Computed properties of HfTi2Zn2Al2 (C2/m)

This crystal was modelled from Ti3Zn2Al2 (Cmmm) by replacing 33.3% of the Ti by Hf in an ordered pattern, then rearranging the Hf and Ti atoms into a pattern of space group C2/m.

Our DFT code relaxed the cell in r2SCAN, with our DFT code's soft PAW datasets, plane waves to 500 eV, Gaussian smearing of 0.1 eV. That geometry also served for the hybrid HSE06 (our DFT code). A copy was also relaxed with PBEsol (our DFT code) and the machine-learned potential SevenNet-0.

Computing times, on virtual CPUs of a shared AMD EPYC server
Method | k-points | One run
r2SCAN (our DFT code) | 7×7×4 | 1.9 min on 1 CPU
r2SCAN (GPAW) | 7×7×4 | not given
PBEsol (our DFT code) | 7×7×4 | 62 s on 1 CPU
r2SCAN-L (VASP) | 7×7×4 | not given
r2SCAN+SOC (our DFT code) | 7×7×4 | 96 s on 4 CPUs
HSE06 (our DFT code) | 7×7×4 | 89 s on 8 CPUs
HSE12s (our DFT code) | 7×7×4 | 99 s on 8 CPUs
SevenNet-0 | n/a | under 1 s on 1 CPU
One run is the wall time to compute the 14-atom cell from scratch, at fixed geometry with those k-points, plus any analysis of its bands, orbitals and charges, which differs between methods.

HSE06 tends to make a metal's bands too wide and its moments too large, so a GGA is often nearer to measurement. The density of states is a broadened average over interpolated bands, and can be 20% or more from the value at the Fermi level itself. The k-mesh alone can make changes of about 3% in the density of states, so its trend here is hardly resolved.

Monoclinic, C2/m (No. 12), with a = 8.366 Å, b = 5.838 Å, c = 9.559 Å, β = 102.6°
Al 8j (0.287, 0.251, 0.148)
Ti 2a (0, 0, 0), 2b (0, 1/2, 0), 4i (0.077, 0, 0.302)
Hf 4i (0.575, 0, 0.306)
Zn 8j (0.142, 0.244, 0.570)

At 0 K, PBEsol finds no imaginary vibration at the zone centre.

Property | Method and value
Formation energy (eV/atom) | r2SCAN gives −0.350, PBEsol gives −0.324, SevenNet-0 gives −0.339
Volume per atom (Å³) | r2SCAN gives 16.27, PBEsol gives 15.97, SevenNet-0 gives 16.41
Bulk modulus (GPa) | SevenNet-0 gives 103
Density of states within 0.4 eV of E_F (states/eV per atom) | r2SCAN gives 0.69, HSE06 gives 0.56, PBEsol gives 0.75

It has no band gap in r2SCAN, and the states at the Fermi level are mainly Ti d. It has none in HSE06 or HSE12s either.